Crystal record: In2GaSe3 (Cm)

The starting structure is that of InSe (R3m), with 1/3 of the In replaced by Ga in one ordered arrangement.

GPAW relaxed the cell in PBE+D3(BJ), with GPAW's PBE PAW data sets, plane waves to 550 eV, Gaussian smearing of 0.02 eV, D3(BJ) dispersion.

Computing times, on virtual CPUs of a shared server
Method | k-points | One run
PBE+D3(BJ) (GPAW) | 7×3×7 | 4.5 min on 8 CPUs
One run is the wall time to compute the 12-atom cell from scratch, at fixed geometry with those k-points, plus any analysis of its bands, orbitals and charges, which differs between methods.

The crystal is monoclinic (Cm). Its primitive cell in extended XYZ format, in Å:
12
Lattice="0 3.9319 0 -4.2239 0 8.3591 9.9877 -1.966 0.1157" pbc="T T T"
Ga -0.006 0 0.05
Ga 6.156 0 4.1
Se 4.231 0 8.223
Se -1.664 1.966 5.173
Se 2.203 1.966 5.42
Se 6.517 1.966 2.583
Se 0.156 0 2.519
Se 0.395 0 7.925
In -2.07 0 6.908
In 3.975 0 5.561
In 4.21 1.966 1.275
In 1.902 1.966 2.791

Property | PBE+D3(BJ)
Band gap (eV) | 0.41
Formation energy (eV/atom) | −0.503
Volume per atom (Å³) | 27.52
Harmonic-mean electron mass (m_e) | 0.081
Harmonic-mean hole mass (m_e) | 0.14

In PBE+D3(BJ) the gap is direct; the valence edge is mainly Se p; the conduction edge is mainly In s, Se s, Ga s and Se p.